Relaxed structures: V2Fe

Films of V2Fe were cut with (10-10) or (11-20) faces. Each has the bulk's composition, and bare surfaces. Indices refer to the conventional cell of the ordered crystal (P-3m1). On the cubic axes of the simpler crystal in which V and Fe aren't told apart, (10-10) is of the type {211} and (11-20) is of the type {110}. The in-plane lattice was held at the bulk's, and all atoms relaxed.

V2Fe (P-3m1), relaxed in r2SCAN+rVV10:
{"group": "P-3m1", "cell": {"a": 4.062, "c": 4.964}, "sites": [["Fe", "2d", "1/3", "2/3", 0.6603], ["V", "1a", 0, 0, 0], ["V", "1b", 0, 0, 0.5], ["V", "2d", "1/3", "2/3", 0.1662]]}

The (10-10) surface of V2Fe (P-3m1), 14.0 Å film, relaxed in r2SCAN:
24
Lattice="4.0726 0 0 0 4.9762 0 0 0 25.8585" pbc="T T F"
V 0 0.889 6.496
Fe 0 3.308 6.751
V 2.036 0.036 7.569
V 2.036 2.466 7.602
Fe 0 1.622 8.802
V 0 4.128 8.789
V 2.036 0.827 9.982
Fe 2.036 3.277 9.963
V 0 2.482 11.182
V 0 4.97 11.178
Fe 2.036 1.696 12.334
V 2.036 4.162 12.339
V 0 0.815 13.52
Fe 0 3.281 13.524
V 2.036 0.006 14.68
V 2.036 2.494 14.677
Fe 0 1.699 15.895
V 0 4.15 15.877
V 2.036 0.848 17.07
Fe 2.036 3.354 17.057
V 0 2.51 18.257
V 0 4.94 18.29
Fe 2.036 1.668 19.107
V 2.036 4.087 19.363

The (10-10) surface of V2Fe (P-3m1), 14.0 Å film, relaxed in PBEsol:
24
Lattice="4.0494 0 0 0 4.9439 0 0 0 25.8585" pbc="T T F"
V 0 0.888 6.553
Fe 0 3.309 6.779
V 2.025 0.041 7.602
V 2.025 2.458 7.628
Fe 0 1.605 8.825
V 0 4.103 8.822
V 2.025 0.824 9.995
Fe 2.025 3.259 9.973
V 0 2.467 11.197
V 0 4.937 11.189
Fe 2.025 1.681 12.336
V 2.025 4.138 12.339
V 0 0.805 13.519
Fe 0 3.263 13.522
V 2.025 0.007 14.669
V 2.025 2.477 14.662
Fe 0 1.685 15.885
V 0 4.12 15.863
V 2.025 0.841 17.036
Fe 2.025 3.339 17.033
V 0 2.486 18.23
V 0 4.903 18.257
Fe 2.025 1.635 19.079
V 2.025 4.056 19.305

The (10-10) surface of V2Fe (P-3m1), 14.0 Å film, relaxed in r2SCAN+rVV10:
24
Lattice="4.0623 0 0 0 4.9642 0 0 0 25.8585" pbc="T T F"
V 0 0.886 6.503
Fe 0 3.3 6.761
V 2.031 0.034 7.58
V 2.031 2.459 7.612
Fe 0 1.62 8.813
V 0 4.12 8.8
V 2.031 0.825 9.99
Fe 2.031 3.269 9.971
V 0 2.477 11.185
V 0 4.958 11.182
Fe 2.031 1.692 12.336
V 2.031 4.151 12.34
V 0 0.813 13.519
Fe 0 3.273 13.523
V 2.031 0.007 14.676
V 2.031 2.488 14.673
Fe 0 1.695 15.888
V 0 4.139 15.869
Fe 2.031 3.344 17.046
V 2.031 0.845 17.058
V 0 2.505 18.246
V 0 4.93 18.278
Fe 2.031 1.664 19.098
V 2.031 4.078 19.356

The (11-20) surface of V2Fe (P-3m1), 8.1 Å film, relaxed in r2SCAN:
24
Lattice="4.9762 0 0 0 7.054 0 0 0 19.074" pbc="T T F"
V 0 3.527 6.439
V 4.115 1.111 6.472
V 2.488 3.527 6.491
V 0.861 5.943 6.472
Fe 1.663 1.181 6.684
Fe 3.314 5.873 6.684
V 0 0 8.526
V 2.488 0 8.533
V 0.823 2.35 8.479
Fe 3.317 2.366 8.504
Fe 1.659 4.688 8.504
V 4.153 4.704 8.479
V 0 3.527 10.548
V 2.488 3.527 10.541
Fe 1.659 1.161 10.57
V 4.153 1.177 10.595
V 0.823 5.877 10.595
Fe 3.317 5.893 10.57
Fe 3.314 2.346 12.39
Fe 1.663 4.708 12.39
V 0 0 12.635
V 2.488 0 12.583
V 0.861 2.416 12.602
V 4.115 4.638 12.602

The (11-20) surface of V2Fe (P-3m1), 8.1 Å film, relaxed in PBEsol:
24
Lattice="4.9439 0 0 0 7.0138 0 0 0 19.074" pbc="T T F"
V 4.098 1.116 6.496
V 0 3.507 6.468
V 2.472 3.507 6.513
V 0.846 5.898 6.496
Fe 1.639 1.17 6.687
Fe 3.304 5.844 6.687
V 0 0 8.538
V 2.472 0 8.531
V 0.821 2.338 8.491
Fe 3.302 2.352 8.507
Fe 1.642 4.662 8.507
V 4.123 4.675 8.491
V 0 3.507 10.536
V 2.472 3.507 10.544
Fe 1.642 1.155 10.567
V 4.123 1.169 10.583
V 0.821 5.845 10.583
Fe 3.302 5.859 10.567
Fe 3.304 2.337 12.388
Fe 1.639 4.677 12.388
V 0 0 12.606
V 2.472 0 12.561
V 0.846 2.391 12.578
V 4.098 4.623 12.578

The (11-20) surface of V2Fe (P-3m1), 8.1 Å film, relaxed in r2SCAN+rVV10:
24
Lattice="4.9642 0 0 0 7.0361 0 0 0 19.074" pbc="T T F"
V 0 3.518 6.441
V 4.105 1.108 6.472
V 2.482 3.518 6.494
V 0.86 5.928 6.472
Fe 1.658 1.178 6.687
Fe 3.306 5.858 6.687
V 0 0 8.529
V 2.482 0 8.536
V 0.821 2.344 8.482
Fe 3.308 2.359 8.505
Fe 1.656 4.677 8.505
V 4.143 4.692 8.482
V 0 3.518 10.545
V 2.482 3.518 10.538
Fe 1.656 1.159 10.569
V 4.143 1.174 10.592
V 0.821 5.862 10.592
Fe 3.308 5.877 10.569
Fe 3.306 2.34 12.387
Fe 1.658 4.696 12.387
V 0 0 12.633
V 2.482 0 12.58
V 0.86 2.41 12.602
V 4.105 4.627 12.602
